Relaxed structures: Ag5Zn2

In Ag5Zn2, every Zn atom was replaced by Cd or Sn. Each began in the structure of Ag5Zn2, and the atoms and the lattice relaxed within its symmetry.

Ag5Zn2 (P-1), relaxed in r2SCAN (VASP):
{"group": "P-1", "cell": {"a": 4.868, "b": 4.953, "c": 5.012, "alpha": 100.05, "beta": 97.63, "gamma": 101.57}, "sites": [["Ag", "1a", 0, 0, 0], ["Ag", "2i", 0.1509, 0.2877, 0.5615], ["Ag", "2i", 0.2915, 0.5896, 0.1417], ["Zn", "2i", 0.4236, 0.8568, 0.7133]]}

Ag5Cd2 (P-1), relaxed in PBEsol (VASP):
{"group": "P-1", "cell": {"a": 5.012, "b": 5.036, "c": 5.084, "alpha": 99.73, "beta": 99.21, "gamma": 99.76}, "sites": [["Ag", "1a", 0, 0, 0], ["Ag", "2i", 0.1419, 0.2835, 0.5724], ["Ag", "2i", 0.2815, 0.569, 0.1402], ["Cd", "2i", 0.4248, 0.849, 0.7121]]}

Ag5Sn2 (P-1), relaxed in PBEsol (VASP):
{"group": "P-1", "cell": {"a": 5.044, "b": 5.174, "c": 5.297, "alpha": 101.63, "beta": 100.63, "gamma": 97.68}, "sites": [["Ag", "1a", 0, 0, 0], ["Ag", "2i", 0.1385, 0.2768, 0.5808], ["Ag", "2i", 0.2777, 0.569, 0.1335], ["Sn", "2i", 0.4211, 0.8299, 0.7072]]}

Ag5Cd2 (P-1), held on the lattice of Ag5Zn2, relaxed in r2SCAN (VASP):
{"group": "P-1", "cell": {"a": 4.868, "b": 4.953, "c": 5.011, "alpha": 100.04, "beta": 97.62, "gamma": 101.58}, "sites": [["Ag", "1a", 0, 0, 0], ["Ag", "2i", 0.1419, 0.2839, 0.5721], ["Ag", "2i", 0.283, 0.57, 0.1414], ["Cd", "2i", 0.426, 0.8512, 0.7131]]}

Ag5Cd2 (P-1), held on the lattice of Ag5Zn2, relaxed in PBEsol (VASP):
{"group": "P-1", "cell": {"a": 4.819, "b": 4.879, "c": 4.978, "alpha": 100.39, "beta": 97.57, "gamma": 101.16}, "sites": [["Ag", "1a", 0, 0, 0], ["Ag", "2i", 0.1417, 0.2839, 0.5723], ["Ag", "2i", 0.2828, 0.5697, 0.1411], ["Cd", "2i", 0.4261, 0.8513, 0.7129]]}
